Relaxed structures: InAlPAs

In InAlPAs, every In atom was replaced by Sb, Tl or Bi. Each began in the structure of InAlPAs, and the atoms and the lattice relaxed within its symmetry.

InAlPAs (P3m1), relaxed in PBE+D3(BJ) (VASP):
{"group": "P3m1", "cell": {"a": 4.059, "c": 6.739}, "sites": [["Al", "1a", 0, 0, 0.5082], ["As", "1a", 0, 0, 0.1448], ["In", "1b", "1/3", "2/3", 0.9876], ["P", "1b", "1/3", "2/3", 0.6084]]}

InAlPAs (P3m1), relaxed in TPSS (VASP):
{"group": "P3m1", "cell": {"a": 4.092, "c": 6.786}, "sites": [["Al", "1a", 0, 0, 0.5076], ["As", "1a", 0, 0, 0.1443], ["In", "1b", "1/3", "2/3", 0.9887], ["P", "1b", "1/3", "2/3", 0.6084]]}

SbAlPAs (P3m1), unstable to distortion according to a learned potential, relaxed in PBE (GPAW):
{"group": "P3m1", "cell": {"a": 3.914, "c": 8.593}, "sites": [["Al", "1a", 0, 0, 0.4959], ["As", "1a", 0, 0, 0.183], ["P", "1b", "1/3", "2/3", 0.5609], ["Sb", "1b", "1/3", "2/3", 0.0093]]}

SbAlPAs (P3m1), unstable to distortion according to a learned potential, relaxed in PBE+D3(BJ) (VASP):
{"group": "P3m1", "cell": {"a": 3.873, "c": 8.117}, "sites": [["Al", "1a", 0, 0, 0.5009], ["As", "1a", 0, 0, 0.1799], ["P", "1b", "1/3", "2/3", 0.5739], ["Sb", "1b", "1/3", "2/3", 0.9943]]}

SbAlPAs (P3m1), unstable to distortion according to a learned potential, relaxed in TPSS (VASP):
{"group": "P3m1", "cell": {"a": 3.896, "c": 8.672}, "sites": [["Al", "1a", 0, 0, 0.4954], ["As", "1a", 0, 0, 0.1851], ["P", "1b", "1/3", "2/3", 0.5565], ["Sb", "1b", "1/3", "2/3", 0.0121]]}

TlAlPAs (P3m1), relaxed in PBE (GPAW):
{"group": "P3m1", "cell": {"a": 4.147, "c": 6.905}, "sites": [["Al", "1a", 0, 0, 0.5084], ["As", "1a", 0, 0, 0.1491], ["P", "1b", "1/3", "2/3", 0.6051], ["Tl", "1b", "1/3", "2/3", 0.9865]]}

TlAlPAs (P3m1), relaxed in PBE+D3(BJ) (VASP):
{"group": "P3m1", "cell": {"a": 4.096, "c": 6.843}, "sites": [["Al", "1a", 0, 0, 0.5092], ["As", "1a", 0, 0, 0.151], ["P", "1b", "1/3", "2/3", 0.6042], ["Tl", "1b", "1/3", "2/3", 0.9846]]}

TlAlPAs (P3m1), relaxed in TPSS (VASP):
{"group": "P3m1", "cell": {"a": 4.132, "c": 6.895}, "sites": [["Al", "1a", 0, 0, 0.5084], ["As", "1a", 0, 0, 0.1506], ["P", "1b", "1/3", "2/3", 0.604], ["Tl", "1b", "1/3", "2/3", 0.9861]]}

BiAlPAs (P3m1), unstable to distortion according to a learned potential, relaxed in PBE (GPAW):
{"group": "P3m1", "cell": {"a": 3.978, "c": 8.293}, "sites": [["Al", "1a", 0, 0, 0.5008], ["As", "1a", 0, 0, 0.1829], ["Bi", "1b", "1/3", "2/3", 0.995], ["P", "1b", "1/3", "2/3", 0.5703]]}

BiAlPAs (P3m1), unstable to distortion according to a learned potential, relaxed in PBE+D3(BJ) (VASP):
{"group": "P3m1", "cell": {"a": 3.934, "c": 8.033}, "sites": [["Al", "1a", 0, 0, 0.503], ["As", "1a", 0, 0, 0.1829], ["Bi", "1b", "1/3", "2/3", 0.9869], ["P", "1b", "1/3", "2/3", 0.5763]]}

BiAlPAs (P3m1), unstable to distortion according to a learned potential, relaxed in TPSS (VASP):
{"group": "P3m1", "cell": {"a": 3.957, "c": 8.277}, "sites": [["Al", "1a", 0, 0, 0.5016], ["As", "1a", 0, 0, 0.1839], ["Bi", "1b", "1/3", "2/3", 0.9944], ["P", "1b", "1/3", "2/3", 0.5692]]}

BiAlPAs (P3m1), held on the lattice of InAlPAs, relaxed in PBE (GPAW):
{"group": "P3m1", "cell": {"a": 4.107, "c": 6.798}, "sites": [["Al", "1a", 0, 0, 0.5338], ["As", "1a", 0, 0, 0.1772], ["Bi", "1b", "1/3", "2/3", 0.9782], ["P", "1b", "1/3", "2/3", 0.5598]]}

BiAlPAs (P3m1), held on the lattice of InAlPAs, relaxed in PBE+D3(BJ) (VASP):
{"group": "P3m1", "cell": {"a": 4.06, "c": 6.738}, "sites": [["Al", "1a", 0, 0, 0.5436], ["As", "1a", 0, 0, 0.1821], ["Bi", "1b", "1/3", "2/3", 0.9736], ["P", "1b", "1/3", "2/3", 0.5497]]}

BiAlPAs (P3m1), held on the lattice of InAlPAs, relaxed in TPSS (VASP):
{"group": "P3m1", "cell": {"a": 4.093, "c": 6.783}, "sites": [["Al", "1a", 0, 0, 0.5364], ["As", "1a", 0, 0, 0.1792], ["Bi", "1b", "1/3", "2/3", 0.9775], ["P", "1b", "1/3", "2/3", 0.5559]]}
